Relaxed structures: CSe2

The crystal structure of CSe2 at 2 GPa was changed from P42/mnm to Cmce, P41212, Pbcn or Pa-3. The composition was held, and the atoms and the lattice relaxed at 2 GPa within each structure's symmetry.

CSe2 (P42/mnm), at 2 GPa, started as P42/mnm, relaxed in rVV10 (Quantum ESPRESSO):
{"group": "P4_2/mnm", "cell": {"a": 5.138, "c": 5.683}, "sites": [["C", "2a", 0, 0, 0], ["Se", "4f", 0.2352, 0.2352, 0]]}

CSe2 (P42/mnm), at 2 GPa, started as P42/mnm, relaxed in LDA (SIESTA):
{"group": "P4_2/mnm", "cell": {"a": 5.044, "c": 5.541}, "sites": [["C", "2a", 0, 0, 0], ["Se", "4f", 0.2407, 0.2407, 0]]}

CSe2 (Cmce), at 2 GPa, relaxed in HSE06+D3 (VASP):
{"group": "Cmce", "cell": {"a": 6.207, "b": 5.495, "c": 8.994}, "sites": [["C", "4a", 0, 0, 0], ["Se", "8f", 0, 0.221, 0.8699]]}

CSe2 (Cmce), at 2 GPa, relaxed in rVV10 (Quantum ESPRESSO):
{"group": "Cmce", "cell": {"a": 6.036, "b": 5.444, "c": 8.819}, "sites": [["C", "4a", 0, 0, 0], ["Se", "8f", 0, 0.2303, 0.867]]}

CSe2 (Cmce), at 2 GPa, relaxed in r2SCAN+D3(BJ) (our DFT code):
{"group": "Cmce", "cell": {"a": 6.102, "b": 5.49, "c": 8.757}, "sites": [["C", "4a", 0, 0, 0], ["Se", "8f", 0, 0.2272, 0.8696]]}

CSe2 (Cmce), at 2 GPa, relaxed in LDA (SIESTA):
{"group": "Cmce", "cell": {"a": 5.719, "b": 5.243, "c": 9.038}, "sites": [["C", "4a", 0, 0, 0], ["Se", "8f", 0, 0.2312, 0.864]]}

CSe2 (P42/mnm), at 2 GPa, started as P41212, relaxed in HSE06+D3 (VASP):
{"group": "P4_2/mnm", "cell": {"a": 6.263, "c": 4.09}, "sites": [["C", "2b", 0, 0, 0.5], ["Se", "4g", 0.1901, 0.1901, 0.5]]}

CSe2 (P42/mnm), at 2 GPa, started as P41212, relaxed in rVV10 (Quantum ESPRESSO):
{"group": "P4_2/mnm", "cell": {"a": 6.167, "c": 4.008}, "sites": [["C", "2b", 0, 0, 0.5], ["Se", "4g", 0.1964, 0.1964, 0.5]]}

CSe2 (P42/mnm), at 2 GPa, started as P41212, relaxed in r2SCAN+D3(BJ) (our DFT code):
{"group": "P4_2/mnm", "cell": {"a": 6.206, "c": 4.003}, "sites": [["C", "2b", 0, 0, 0.5], ["Se", "4g", 0.1923, 0.1923, 0.5]]}

CSe2 (P42/mnm), at 2 GPa, started as P41212, relaxed in LDA (SIESTA):
{"group": "P4_2/mnm", "cell": {"a": 6.058, "c": 3.934}, "sites": [["C", "2b", 0, 0, 0.5], ["Se", "4g", 0.2008, 0.2008, 0.5]]}

CSe2 (Pbcn), at 2 GPa, relaxed in LDA (SIESTA):
{"group": "Pbcn", "cell": {"a": 5.663, "b": 7.297, "c": 6.698}, "sites": [["C", "4c", 0, 0.3727, 0.75], ["Se", "8d", 0.2451, 0.1366, 0.3899]]}

CSe2 (Pa-3), at 2 GPa, relaxed in HSE06+D3 (VASP):
{"group": "Pa-3", "cell": {"a": 6.826}, "sites": [["C", "4a", 0, 0, 0], ["Se", "8c", 0.1424, 0.1424, 0.1424]]}

CSe2 (Pa-3), at 2 GPa, relaxed in rVV10 (Quantum ESPRESSO):
{"group": "Pa-3", "cell": {"a": 6.71}, "sites": [["C", "4a", 0, 0, 0], ["Se", "8c", 0.1474, 0.1474, 0.1474]]}

CSe2 (Pa-3), at 2 GPa, relaxed in r2SCAN+D3(BJ) (our DFT code):
{"group": "Pa-3", "cell": {"a": 6.732}, "sites": [["C", "4a", 0, 0, 0], ["Se", "8c", 0.1448, 0.1448, 0.1448]]}

CSe2 (Pa-3), at 2 GPa, relaxed in LDA (SIESTA):
{"group": "Pa-3", "cell": {"a": 6.581}, "sites": [["C", "4a", 0, 0, 0], ["Se", "8c", 0.151, 0.151, 0.151]]}
